Relaxed structures: Cd2ZnSe3

Biaxial strain was applied to Cd2ZnSe3 in the (11-20) plane. Positive strain is tensile. The atoms and the rest of the lattice relaxed, so that the only stress is the imposed one.

Cd2ZnSe3 (P3m1), -1.5% biaxial strain in the (11-20) plane, relaxed in PBEsol (VASP):
{"group": "Cm", "cell": {"a": 7.141, "b": 4.258, "c": 20.446, "beta": 90.0}, "sites": [["Cd", "2a", 0.1651, 0.5, 0.9992], ["Cd", "2a", 0.3348, 0, 0.4989], ["Cd", "2a", 0.3353, 0, 0.825], ["Cd", "2a", 0.3355, 0, 0.173], ["Se", "2a", 0.1733, 0.5, 0.5454], ["Se", "2a", 0.1738, 0.5, 0.8717], ["Se", "2a", 0.1739, 0.5, 0.2192], ["Se", "2a", 0.3266, 0, 0.0455], ["Se", "2a", 0.327, 0, 0.6971], ["Se", "2a", 0.3276, 0, 0.371], ["Zn", "2a", 0.1632, 0.5, 0.6642], ["Zn", "2a", 0.1638, 0.5, 0.3381]]}

Cd2ZnSe3 (P3m1), -0.75% biaxial strain in the (11-20) plane, relaxed in PBEsol (VASP):
{"group": "Cm", "cell": {"a": 7.196, "b": 4.221, "c": 20.601, "beta": 90.0}, "sites": [["Cd", "2a", 0.1661, 0.5, 0.9989], ["Cd", "2a", 0.3341, 0, 0.4987], ["Cd", "2a", 0.3342, 0, 0.8248], ["Cd", "2a", 0.3342, 0, 0.1727], ["Se", "2a", 0.1699, 0.5, 0.5456], ["Se", "2a", 0.17, 0.5, 0.872], ["Se", "2a", 0.17, 0.5, 0.2195], ["Se", "2a", 0.3302, 0, 0.6974], ["Se", "2a", 0.3303, 0, 0.0458], ["Se", "2a", 0.3307, 0, 0.3713], ["Zn", "2a", 0.1649, 0.5, 0.6639], ["Zn", "2a", 0.1654, 0.5, 0.3377]]}

Cd2ZnSe3 (P3m1), +0.75% biaxial strain in the (11-20) plane, relaxed in PBEsol (VASP):
{"group": "Cm", "cell": {"a": 7.304, "b": 4.153, "c": 20.913, "beta": 90.0}, "sites": [["Cd", "2a", 0.167, 0.5, 0.5018], ["Cd", "2a", 0.1671, 0.5, 0.8278], ["Cd", "2a", 0.1671, 0.5, 0.1756], ["Cd", "2a", 0.3332, 0, 0.0016], ["Se", "2a", 0.1642, 0.5, 0.9537], ["Se", "2a", 0.1643, 0.5, 0.302], ["Se", "2a", 0.1643, 0.5, 0.6282], ["Se", "2a", 0.3361, 0, 0.4539], ["Se", "2a", 0.3361, 0, 0.7801], ["Se", "2a", 0.3362, 0, 0.1275], ["Zn", "2a", 0.3322, 0, 0.3366], ["Zn", "2a", 0.3322, 0, 0.6629]]}

Cd2ZnSe3 (P3m1), +1.5% biaxial strain in the (11-20) plane, relaxed in PBEsol (VASP):
{"group": "Cm", "cell": {"a": 7.359, "b": 4.122, "c": 21.068, "beta": 90.0}, "sites": [["Cd", "2a", 0.1671, 0.5, 0.828], ["Cd", "2a", 0.1671, 0.5, 0.502], ["Cd", "2a", 0.1673, 0.5, 0.1757], ["Cd", "2a", 0.3333, 0, 0.0017], ["Se", "2a", 0.162, 0.5, 0.9535], ["Se", "2a", 0.1626, 0.5, 0.3017], ["Se", "2a", 0.1626, 0.5, 0.6279], ["Se", "2a", 0.3383, 0, 0.78], ["Se", "2a", 0.3383, 0, 0.4537], ["Se", "2a", 0.3385, 0, 0.1272], ["Zn", "2a", 0.3315, 0, 0.337], ["Zn", "2a", 0.3315, 0, 0.6632]]}

Cd2ZnSe3 (P3m1), +1.5% biaxial strain in the (11-20) plane, other dimensions held, relaxed in PBEsol (VASP):
{"group": "Cm", "cell": {"a": 7.359, "b": 4.186, "c": 21.068, "beta": 90.0}, "sites": [["Cd", "2a", 0.1667, 0.5, 0.8277], ["Cd", "2a", 0.1668, 0.5, 0.5016], ["Cd", "2a", 0.1669, 0.5, 0.1753], ["Cd", "2a", 0.3333, 0, 0.0014], ["Se", "2a", 0.1644, 0.5, 0.9538], ["Se", "2a", 0.1648, 0.5, 0.6281], ["Se", "2a", 0.1648, 0.5, 0.3018], ["Se", "2a", 0.3357, 0, 0.7804], ["Se", "2a", 0.3357, 0, 0.4541], ["Se", "2a", 0.3358, 0, 0.1275], ["Zn", "2a", 0.3325, 0, 0.6632], ["Zn", "2a", 0.3325, 0, 0.3369]]}
